Relaxed structures: TiN

In TiN, one Ti atom in 16 was replaced by Mn or Sn. All runs used one cell of 32 atoms, in which the atoms and the lattice relaxed.

Mn substituting for Ti in TiN (Fm-3m), 1 in 16, spin-polarized, relaxed in PBEsol (VASP):
{"group": "Im-3m", "cell": {"a": 8.403}, "sites": [["Mn", "2a", 0, 0, 0], ["N", "8c", 0.25, 0.25, 0.25], ["N", "12d", 0, 0.25, 0.5], ["N", "12e", 0, 0, 0.2495], ["Ti", "6b", 0, 0, 0.5], ["Ti", "24h", 0, 0.2502, 0.2502]]}

Sn substituting for Ti in TiN (Fm-3m), 1 in 16, relaxed in PBEsol (VASP):
{"group": "Im-3m", "cell": {"a": 8.478}, "sites": [["N", "8c", 0.25, 0.25, 0.25], ["N", "12d", 0, 0.25, 0.5], ["N", "12e", 0, 0, 0.2529], ["Sn", "2a", 0, 0, 0], ["Ti", "6b", 0, 0, 0.5], ["Ti", "24h", 0, 0.257, 0.257]]}
